Cubic SrLaAgAl from first principles

This crystal was built from SrLaAgSn (F-43m) by replacing Sn by Al.

We optimised the atoms and lattice with plane-wave r2SCAN in our DFT code, keeping the symmetry. For comparison we relaxed it with the hybrid HSE06 (our DFT code).

Computing times, on virtual CPUs of a shared AMD EPYC server
Method | k-points | One run
r2SCAN (our DFT code) | 9×9×9 | 27 s on 1 CPU
r2SCAN-L (VASP) | 9×9×9 | not given
LAK (VASP) | 9×9×9 | not given
HSE06 (our DFT code) | 7×7×7 | 31 s on 4 CPUs
One run is the wall time to compute the 4-atom cell from scratch, at fixed geometry with those k-points, plus any analysis of its bands, orbitals and charges, which differs between methods.

The plasma energy is the unscreened one, from the bands' slopes on the Fermi surface, which was sampled on a fine grid of its own, and not on the k-mesh. It is not the plasmon's energy, which is shifted by transitions between bands. Among metals that have been measured, Drude fits to optical data mostly come within 10% of such values for simple and noble metals. They are up to about 40% lower for transition metals and their compounds, and lower still for strongly correlated ones. The product ρλ of resistivity and mean free path follows from the Fermi surface alone, which was sampled on a fine grid of its own, and not on the k-mesh. It assumes one mean free path λ for all electrons, and gives neither ρ nor λ by itself. The smaller it is, the less resistivity a thin film's or wire's surfaces add. As a guide to real films it is rough: among metals that have been measured, fits to resistivity against thickness match it for some, and are larger for most, at times tenfold. HSE06 tends to make a metal's bands too wide and its moments too large, so a GGA is often nearer to measurement.

The crystal is cubic (F-43m). Its primitive cell in POSCAR format:
SrLaAgAl
1.0
0 3.8724 3.8724
3.8724 0 3.8724
3.8724 3.8724 0
Sr Ag Al La
1 1 1 1
Direct
0 0 0
0.75 0.75 0.75
0.25 0.25 0.25
0.5 0.5 0.5

At 0 K, HSE06 finds no imaginary vibration at the zone centre, though the machine-learned potential MACE-MPA-0 finds a vibration that is very soft or unstable.

Property | r2SCAN | HSE06
Formation energy (eV/atom) | −0.245 | −0.245
Volume per atom (Å³) | 29.04 | 29.40
Drude plasma energy (mean over directions), in eV | 3.93 | n/a
Resistivity times mean free path, ρλ (mean over directions), in 10⁻¹⁶ Ω m² | 16.1 | n/a

It has no band gap in r2SCAN, and the states at the Fermi level are mainly Al p and La d. It has none in HSE06 either.